Relaxed structures: ScInN2

In ScInN2, one N atom in 14 was replaced by C, S or Ge. All runs used one cell of 28 atoms, in which the atoms and the lattice relaxed.

C substituting for N in ScInN2 (R-3m), 1 in 14, spin-polarized, relaxed in PBEsol (VASP):
{"group": "R3", "cell": {"a": 8.636, "c": 15.573}, "sites": [["C", "3a", 0, 0, 0.5367], ["In", "3a", 0, 0, 0.7851], ["In", "9b", 0.0478, 0.8097, 0.4537], ["In", "9b", 0.1427, 0.429, 0.7859], ["N", "3a", 0, 0, 0.0319], ["N", "9b", 0.0455, 0.8106, 0.2072], ["N", "9b", 0.0464, 0.8082, 0.6985], ["N", "9b", 0.1415, 0.4262, 0.0298], ["N", "9b", 0.1435, 0.432, 0.5402], ["Sc", "3a", 0, 0, 0.286], ["Sc", "9b", 0.0484, 0.8101, 0.9524], ["Sc", "9b", 0.1408, 0.4261, 0.2856]]}

S substituting for N in ScInN2 (R-3m), 1 in 14, relaxed in PBEsol (VASP):
{"group": "R3", "cell": {"a": 8.693, "c": 15.883}, "sites": [["In", "3a", 0, 0, 0.3582], ["In", "9b", 0.0417, 0.2341, 0.0219], ["In", "9b", 0.1248, 0.7148, 0.3631], ["N", "3a", 0, 0, 0.1104], ["N", "9b", 0.046, 0.2369, 0.27], ["N", "9b", 0.0515, 0.2382, 0.7773], ["N", "9b", 0.143, 0.7138, 0.6019], ["N", "9b", 0.1479, 0.7199, 0.1116], ["S", "3a", 0, 0, 0.6062], ["Sc", "3a", 0, 0, 0.8575], ["Sc", "9b", 0.0488, 0.2592, 0.5178], ["Sc", "9b", 0.1404, 0.7073, 0.859]]}

Ge substituting for N in ScInN2 (R-3m), 1 in 14, spin-polarized, relaxed in PBEsol (VASP):
{"group": "R3", "cell": {"a": 8.802, "c": 15.765}, "sites": [["Ge", "3a", 0, 0, 0.3851], ["In", "3a", 0, 0, 0.6411], ["In", "9b", 0.0484, 0.7845, 0.3066], ["In", "9b", 0.14, 0.4348, 0.6457], ["N", "3a", 0, 0, 0.891], ["N", "9b", 0.0417, 0.8126, 0.0667], ["N", "9b", 0.0515, 0.814, 0.555], ["N", "9b", 0.141, 0.4188, 0.8848], ["N", "9b", 0.1442, 0.439, 0.3975], ["Sc", "3a", 0, 0, 0.1459], ["Sc", "9b", 0.0445, 0.8098, 0.8083], ["Sc", "9b", 0.12, 0.4078, 0.1478]]}
